Relaxed structures: ScInN2

In ScInN2, a fraction x of the In atoms was replaced by Al. Every composition used one cell of 12 atoms with 3 of these sites, and the atoms and the lattice relaxed.

ScInN2 (C2/m), relaxed in vdW-DF2 (SIESTA):
{"group": "C2/m", "cell": {"a": 17.309, "b": 3.341, "c": 5.798, "beta": 108.78}, "sites": [["In", "2a", 0, 0, 0], ["In", "4i", 0.1676, 0, 0.8287], ["N", "4i", 0.0821, 0, 0.4155], ["N", "4i", 0.0846, 0.5, 0.9149], ["N", "4i", 0.2467, 0, 0.2661], ["Sc", "2d", 0, 0.5, 0.5], ["Sc", "4i", 0.1661, 0.5, 0.3318]]}

Sc3AlIn2N6 (C2/m), relaxed in r2SCAN (VASP):
{"group": "C2/m", "cell": {"a": 16.531, "b": 3.178, "c": 5.492, "beta": 109.16}, "sites": [["Al", "2a", 0, 0, 0], ["In", "4i", 0.164, 0, 0.8292], ["N", "4i", 0.0744, 0.5, 0.9233], ["N", "4i", 0.0786, 0, 0.3956], ["N", "4i", 0.2489, 0, 0.2562], ["Sc", "2d", 0, 0.5, 0.5], ["Sc", "4i", 0.1641, 0.5, 0.3259]]}

Sc3AlIn2N6 (C2/m), relaxed in PBEsol (GPAW):
{"group": "C2/m", "cell": {"a": 16.424, "b": 3.16, "c": 5.455, "beta": 109.06}, "sites": [["Al", "2a", 0, 0, 0], ["In", "4i", 0.1639, 0, 0.8284], ["N", "4i", 0.0746, 0.5, 0.9231], ["N", "4i", 0.0787, 0, 0.3963], ["N", "4i", 0.2485, 0, 0.2577], ["Sc", "2d", 0, 0.5, 0.5], ["Sc", "4i", 0.1644, 0.5, 0.3262]]}

Sc3AlIn2N6 (C2/m), relaxed in vdW-DF2 (SIESTA):
{"group": "C2/m", "cell": {"a": 17.004, "b": 3.261, "c": 5.648, "beta": 109.18}, "sites": [["Al", "2a", 0, 0, 0], ["In", "4i", 0.1646, 0, 0.8289], ["N", "4i", 0.0735, 0.5, 0.9247], ["N", "4i", 0.0785, 0, 0.397], ["N", "4i", 0.2473, 0, 0.2599], ["Sc", "2d", 0, 0.5, 0.5], ["Sc", "4i", 0.1634, 0.5, 0.3255]]}

Sc3Al2InN6 (Cm), relaxed in r2SCAN (VASP):
{"group": "Cm", "cell": {"a": 16.176, "b": 3.109, "c": 5.395, "beta": 109.09}, "sites": [["Al", "2a", 0.3346, 0.5, 0.169], ["Al", "2a", 0.4996, 0.5, 0.007], ["In", "2a", 0.1652, 0, 0.8323], ["N", "2a", 0.0716, 0.5, 0.9264], ["N", "2a", 0.0807, 0, 0.3938], ["N", "2a", 0.2554, 0.5, 0.7651], ["N", "2a", 0.2581, 0, 0.2483], ["N", "2a", 0.4161, 0.5, 0.5762], ["N", "2a", 0.4168, 0, 0.0839], ["Sc", "2a", 0.1679, 0.5, 0.3279], ["Sc", "2a", 0.3366, 0, 0.6755], ["Sc", "2a", 0.4974, 0, 0.4946]]}

Sc3Al2InN6 (Cm), relaxed in PBEsol (GPAW):
{"group": "Cm", "cell": {"a": 16.09, "b": 3.096, "c": 5.358, "beta": 109.0}, "sites": [["Al", "2a", 0.0014, 0, 0.9968], ["Al", "2a", 0.1647, 0, 0.8301], ["In", "2a", 0.3349, 0.5, 0.1682], ["N", "2a", 0.0831, 0, 0.42], ["N", "2a", 0.0838, 0.5, 0.9152], ["N", "2a", 0.2424, 0.5, 0.7495], ["N", "2a", 0.2445, 0, 0.2375], ["N", "2a", 0.4194, 0.5, 0.6061], ["N", "2a", 0.428, 0, 0.0742], ["Sc", "2a", 0.0019, 0.5, 0.5046], ["Sc", "2a", 0.1639, 0.5, 0.3254], ["Sc", "2a", 0.3321, 0, 0.6724]]}

Sc3Al2InN6 (Cm), relaxed in vdW-DF2 (SIESTA):
{"group": "Cm", "cell": {"a": 16.591, "b": 3.179, "c": 5.559, "beta": 108.82}, "sites": [["Al", "2a", 0.1665, 0, 0.8251], ["Al", "2a", 0.4982, 0.5, 0.9767], ["In", "2a", 0.3343, 0.5, 0.1677], ["N", "2a", 0.0803, 0.5, 0.9208], ["N", "2a", 0.0877, 0, 0.4461], ["N", "2a", 0.2429, 0, 0.2375], ["N", "2a", 0.2432, 0.5, 0.7523], ["N", "2a", 0.4186, 0.5, 0.6038], ["N", "2a", 0.4301, 0, 0.0733], ["Sc", "2a", 0.0038, 0.5, 0.5037], ["Sc", "2a", 0.1622, 0.5, 0.3215], ["Sc", "2a", 0.3323, 0, 0.6715]]}

ScAlN2 (C2/m), relaxed in r2SCAN (VASP):
{"group": "C2/m", "cell": {"a": 15.779, "b": 3.036, "c": 5.295, "beta": 109.17}, "sites": [["Al", "2a", 0, 0, 0], ["Al", "4i", 0.1686, 0, 0.8374], ["N", "4i", 0.082, 0.5, 0.919], ["N", "4i", 0.0845, 0, 0.4143], ["N", "4i", 0.2453, 0.5, 0.7704], ["Sc", "2d", 0, 0.5, 0.5], ["Sc", "4i", 0.1671, 0.5, 0.3261]]}

ScAlN2 (C2/m), relaxed in vdW-DF2 (SIESTA):
{"group": "C2/m", "cell": {"a": 16.132, "b": 3.103, "c": 5.427, "beta": 108.98}, "sites": [["Al", "2a", 0, 0, 0], ["Al", "4i", 0.1693, 0, 0.8391], ["N", "4i", 0.0824, 0.5, 0.9186], ["N", "4i", 0.084, 0, 0.4118], ["N", "4i", 0.2455, 0.5, 0.7684], ["Sc", "2d", 0, 0.5, 0.5], ["Sc", "4i", 0.1664, 0.5, 0.3259]]}
